Relaxed structures: Ni4Cd3Si3

Biaxial strain was applied to Ni4Cd3Si3 in the (100) plane. Positive strain is tensile. Indices refer to the conventional cell of the ordered crystal (Pm). The atoms and the rest of the lattice relaxed, so that the only stress is the imposed one.

Ni4Cd3Si3 (Pm), +0.8% biaxial strain in the (100) plane, relaxed in PBEsol (VASP):
{"group": "Pm", "cell": {"a": 5.416, "b": 3.916, "c": 6.872, "beta": 90.14}, "sites": [["Cd", "1a", 0.3688, 0, 0.3557], ["Cd", "1b", 0.374, 0.5, 0.8138], ["Cd", "1b", 0.6266, 0.5, 0.1611], ["Ni", "1a", 0.0998, 0, 0.6736], ["Ni", "1a", 0.8762, 0, 0.3468], ["Ni", "1b", 0.1086, 0.5, 0.1626], ["Ni", "1b", 0.8695, 0.5, 0.8196], ["Si", "1a", 0.6827, 0, 0.6663], ["Si", "1a", 0.9939, 0, 0.0054], ["Si", "1b", 0.9998, 0.5, 0.495]]}

Ni4Cd3Si3 (Pm), +1.6% biaxial strain in the (100) plane, relaxed in PBEsol (VASP):
{"group": "Pm", "cell": {"a": 5.379, "b": 3.948, "c": 6.927, "beta": 90.11}, "sites": [["Cd", "1a", 0.3689, 0, 0.3548], ["Cd", "1b", 0.3738, 0.5, 0.8144], ["Cd", "1b", 0.626, 0.5, 0.161], ["Ni", "1a", 0.1009, 0, 0.6735], ["Ni", "1a", 0.8762, 0, 0.3478], ["Ni", "1b", 0.1083, 0.5, 0.1627], ["Ni", "1b", 0.8704, 0.5, 0.819], ["Si", "1a", 0.6813, 0, 0.6664], ["Si", "1a", 0.9951, 0, 0.0055], ["Si", "1b", 0.9991, 0.5, 0.4949]]}

Ni4Cd3Si3 (Pm), +2.4% biaxial strain in the (100) plane, relaxed in PBEsol (VASP):
{"group": "Pm", "cell": {"a": 5.346, "b": 3.979, "c": 6.981, "beta": 90.1}, "sites": [["Cd", "1a", 0.369, 0, 0.3541], ["Cd", "1b", 0.3738, 0.5, 0.8149], ["Cd", "1b", 0.6254, 0.5, 0.1608], ["Ni", "1a", 0.1019, 0, 0.6736], ["Ni", "1a", 0.8761, 0, 0.3488], ["Ni", "1b", 0.108, 0.5, 0.1627], ["Ni", "1b", 0.8711, 0.5, 0.8183], ["Si", "1a", 0.68, 0, 0.6664], ["Si", "1a", 0.9963, 0, 0.0055], ["Si", "1b", 0.9985, 0.5, 0.4949]]}

Ni4Cd3Si3 (Pm), +2.4% biaxial strain in the (100) plane, other dimensions held, relaxed in PBEsol (VASP):
{"group": "Pm", "cell": {"a": 5.468, "b": 3.979, "c": 6.981, "beta": 90.22}, "sites": [["Cd", "1a", 0.3686, 0, 0.3557], ["Cd", "1b", 0.3738, 0.5, 0.8137], ["Cd", "1b", 0.6265, 0.5, 0.1612], ["Ni", "1a", 0.0974, 0, 0.6736], ["Ni", "1a", 0.8778, 0, 0.3479], ["Ni", "1b", 0.1059, 0.5, 0.1628], ["Ni", "1b", 0.8709, 0.5, 0.8186], ["Si", "1a", 0.6847, 0, 0.6659], ["Si", "1a", 0.9948, 0, 0.0056], ["Si", "1b", 0.9995, 0.5, 0.4949]]}
